Relaxed structures: SrCaHf2O6

Hydrostatic pressure was applied to SrCaHf2O6. The atoms and the lattice relaxed at each pressure.

SrCaHf2O6 (P4/mmm), at 3 GPa, relaxed in PBE (VASP):
{"group": "P4/mmm", "cell": {"a": 5.793, "c": 4.095}, "sites": [["Ca", "1d", 0.5, 0.5, 0.5], ["Hf", "2f", 0, 0.5, 0], ["O", "2e", 0, 0.5, 0.5], ["O", "4j", 0.2516, 0.2516, 0], ["Sr", "1b", 0, 0, 0.5]]}

SrCaHf2O6 (P4/mmm), at 6 GPa, relaxed in PBE (VASP):
{"group": "P4/mmm", "cell": {"a": 5.761, "c": 4.073}, "sites": [["Ca", "1d", 0.5, 0.5, 0.5], ["Hf", "2f", 0, 0.5, 0], ["O", "2e", 0, 0.5, 0.5], ["O", "4j", 0.2516, 0.2516, 0], ["Sr", "1b", 0, 0, 0.5]]}

SrCaHf2O6 (P4/mmm), at 12 GPa, relaxed in PBE (VASP):
{"group": "P4/mmm", "cell": {"a": 5.705, "c": 4.033}, "sites": [["Ca", "1d", 0.5, 0.5, 0.5], ["Hf", "2f", 0, 0.5, 0], ["O", "2e", 0, 0.5, 0.5], ["O", "4j", 0.2518, 0.2518, 0], ["Sr", "1b", 0, 0, 0.5]]}
